Relaxed structures: SrLaIr2Ga2

In SrLaIr2Ga2, one Ir atom in 8 was replaced by Cu, Ru or Pt. All runs used one cell of 24 atoms, in which the atoms and the lattice relaxed.

SrLaIr2Ga2 (P-3m1), relaxed in PBEsol:
{"group": "P-3m1", "cell": {"a": 4.28, "c": 8.404}, "sites": [["Ga", "2d", "1/3", "2/3", 0.2564], ["Ir", "2d", "1/3", "2/3", 0.7247], ["La", "1b", 0, 0, 0.5], ["Sr", "1a", 0, 0, 0]]}

SrLaIr2Ga2 (P-3m1), relaxed in HSE06:
{"group": "P-3m1", "cell": {"a": 4.289, "c": 8.67}, "sites": [["Ga", "2d", "1/3", "2/3", 0.2579], ["Ir", "2d", "1/3", "2/3", 0.7252], ["La", "1b", 0, 0, 0.5], ["Sr", "1a", 0, 0, 0]]}

Cu substituting for Ir in SrLaIr2Ga2 (P-3m1), 1 in 8, relaxed in r2SCAN:
{"group": "P3m1", "cell": {"a": 8.589, "c": 8.639}, "sites": [["Cu", "1b", "1/3", "2/3", 0.7342], ["Ga", "1a", 0, 0, 0.7472], ["Ga", "1b", "1/3", "2/3", 0.2561], ["Ga", "3d", 0.3351, 0.1676, 0.2545], ["Ga", "3d", 0.5005, 0.001, 0.7425], ["Ir", "1a", 0, 0, 0.2733], ["Ir", "3d", 0.0004, 0.5002, 0.2749], ["Ir", "3d", 0.3326, 0.1663, 0.7268], ["La", "1c", "2/3", "1/3", 0.5004], ["La", "3d", 0.1636, 0.3272, 0.4964], ["Sr", "1c", "2/3", "1/3", 0.9983], ["Sr", "3d", 0.1654, 0.3308, 0.0015]]}

Cu substituting for Ir in SrLaIr2Ga2 (P-3m1), 1 in 8, relaxed in PBEsol:
{"group": "P3m1", "cell": {"a": 8.577, "c": 8.37}, "sites": [["Cu", "1c", "2/3", "1/3", 0.7308], ["Ga", "1b", "1/3", "2/3", 0.7493], ["Ga", "1c", "2/3", "1/3", 0.2597], ["Ga", "3d", 0.1656, 0.3312, 0.2548], ["Ga", "3d", 0.334, 0.167, 0.7399], ["Ir", "1b", "1/3", "2/3", 0.2726], ["Ir", "3d", 0.167, 0.3339, 0.7253], ["Ir", "3d", 0.3338, 0.1669, 0.2776], ["La", "1a", 0, 0, 0.4998], ["La", "3d", 0.0078, 0.5039, 0.4971], ["Sr", "1a", 0, 0, 0.997], ["Sr", "3d", 0.0014, 0.5007, 0.0021]]}

Cu substituting for Ir in SrLaIr2Ga2 (P-3m1), 1 in 8, relaxed in HSE06:
{"group": "P3m1", "cell": {"a": 8.621, "c": 8.611}, "sites": [["Cu", "1b", "1/3", "2/3", 0.7347], ["Ga", "1a", 0, 0, 0.7459], ["Ga", "1b", "1/3", "2/3", 0.2594], ["Ga", "3d", 0.3353, 0.1677, 0.2569], ["Ga", "3d", 0.5029, 0.0057, 0.7394], ["Ir", "1a", 0, 0, 0.2744], ["Ir", "3d", 0.0004, 0.5002, 0.2766], ["Ir", "3d", 0.3316, 0.1658, 0.7256], ["La", "1c", "2/3", "1/3", 0.4984], ["La", "3d", 0.163, 0.3259, 0.4954], ["Sr", "1c", "2/3", "1/3", 0.9993], ["Sr", "3d", 0.1653, 0.3305, 0.0021]]}

Ru substituting for Ir in SrLaIr2Ga2 (P-3m1), 1 in 8, relaxed in r2SCAN:
{"group": "P3m1", "cell": {"a": 8.548, "c": 8.724}, "sites": [["Ga", "1a", 0, 0, 0.745], ["Ga", "1b", "1/3", "2/3", 0.2564], ["Ga", "3d", 0.0015, 0.5008, 0.7446], ["Ga", "3d", 0.3331, 0.1665, 0.2551], ["Ir", "1a", 0, 0, 0.276], ["Ir", "3d", 0.3332, 0.1666, 0.7292], ["Ir", "3d", 0.5003, 0.0006, 0.2723], ["La", "1c", "2/3", "1/3", 0.5], ["La", "3d", 0.1673, 0.3345, 0.4993], ["Ru", "1b", "1/3", "2/3", 0.719], ["Sr", "1c", "2/3", "1/3", 0.0005], ["Sr", "3d", 0.1667, 0.3334, 0.0006]]}

Ru substituting for Ir in SrLaIr2Ga2 (P-3m1), 1 in 8, relaxed in PBEsol:
{"group": "P3m1", "cell": {"a": 8.543, "c": 8.431}, "sites": [["Ga", "1a", 0, 0, 0.7433], ["Ga", "1c", "2/3", "1/3", 0.2584], ["Ga", "3d", 0.1666, 0.3331, 0.2563], ["Ga", "3d", 0.5012, 0.0024, 0.7444], ["Ir", "1a", 0, 0, 0.2794], ["Ir", "3d", 0.0007, 0.5004, 0.2747], ["Ir", "3d", 0.1667, 0.3335, 0.7271], ["La", "1b", "1/3", "2/3", 0.5009], ["La", "3d", 0.3344, 0.1672, 0.4994], ["Ru", "1c", "2/3", "1/3", 0.7097], ["Sr", "1b", "1/3", "2/3", 0.0008], ["Sr", "3d", 0.3333, 0.1667, 0.0006]]}

Ru substituting for Ir in SrLaIr2Ga2 (P-3m1), 1 in 8, relaxed in HSE06:
{"group": "P3m1", "cell": {"a": 8.569, "c": 8.678}, "sites": [["Ga", "1a", 0, 0, 0.7421], ["Ga", "1b", "1/3", "2/3", 0.2589], ["Ga", "3d", 0.002, 0.501, 0.7419], ["Ga", "3d", 0.333, 0.1665, 0.2579], ["Ir", "1a", 0, 0, 0.2781], ["Ir", "3d", 0.3333, 0.1667, 0.7273], ["Ir", "3d", 0.5003, 0.0006, 0.2743], ["La", "1c", "2/3", "1/3", 0.4997], ["La", "3d", 0.1674, 0.3349, 0.4994], ["Ru", "1b", "1/3", "2/3", 0.7162], ["Sr", "1c", "2/3", "1/3", 0.0006], ["Sr", "3d", 0.1667, 0.3334, 0.0007]]}

Pt substituting for Ir in SrLaIr2Ga2 (P-3m1), 1 in 8, relaxed in r2SCAN:
{"group": "P3m1", "cell": {"a": 8.593, "c": 8.654}, "sites": [["Ga", "1a", 0, 0, 0.7456], ["Ga", "1b", "1/3", "2/3", 0.2556], ["Ga", "3d", 0.3341, 0.1671, 0.2551], ["Ga", "3d", 0.5027, 0.0054, 0.7444], ["Ir", "1a", 0, 0, 0.2722], ["Ir", "3d", 0.0005, 0.5002, 0.2743], ["Ir", "3d", 0.3323, 0.1661, 0.7253], ["La", "1c", "2/3", "1/3", 0.4991], ["La", "3d", 0.1648, 0.3295, 0.4983], ["Pt", "1b", "1/3", "2/3", 0.7328], ["Sr", "1c", "2/3", "1/3", 0.0008], ["Sr", "3d", 0.1662, 0.3323, 0.0006]]}

Pt substituting for Ir in SrLaIr2Ga2 (P-3m1), 1 in 8, relaxed in PBEsol:
{"group": "P3m1", "cell": {"a": 8.589, "c": 8.366}, "sites": [["Ga", "1a", 0, 0, 0.7458], ["Ga", "1b", "1/3", "2/3", 0.2576], ["Ga", "3d", 0.3342, 0.1671, 0.256], ["Ga", "3d", 0.5022, 0.0045, 0.7425], ["Ir", "1a", 0, 0, 0.2732], ["Ir", "3d", 0.0005, 0.5002, 0.2767], ["Ir", "3d", 0.3323, 0.1661, 0.7233], ["La", "1c", "2/3", "1/3", 0.4986], ["La", "3d", 0.1645, 0.329, 0.4986], ["Pt", "1b", "1/3", "2/3", 0.7311], ["Sr", "1c", "2/3", "1/3", 0.0003], ["Sr", "3d", 0.1663, 0.3327, 0.0009]]}

Pt substituting for Ir in SrLaIr2Ga2 (P-3m1), 1 in 8, relaxed in HSE06:
{"group": "P3m1", "cell": {"a": 8.612, "c": 8.633}, "sites": [["Ga", "1a", 0, 0, 0.7438], ["Ga", "1b", "1/3", "2/3", 0.2585], ["Ga", "3d", 0.3343, 0.1672, 0.2576], ["Ga", "3d", 0.5031, 0.0061, 0.7415], ["Ir", "1a", 0, 0, 0.2731], ["Ir", "3d", 0.0005, 0.5002, 0.276], ["Ir", "3d", 0.332, 0.166, 0.7239], ["La", "1c", "2/3", "1/3", 0.499], ["La", "3d", 0.1645, 0.329, 0.4982], ["Pt", "1b", "1/3", "2/3", 0.7312], ["Sr", "1c", "2/3", "1/3", 0.0008], ["Sr", "3d", 0.1662, 0.3323, 0.0007]]}
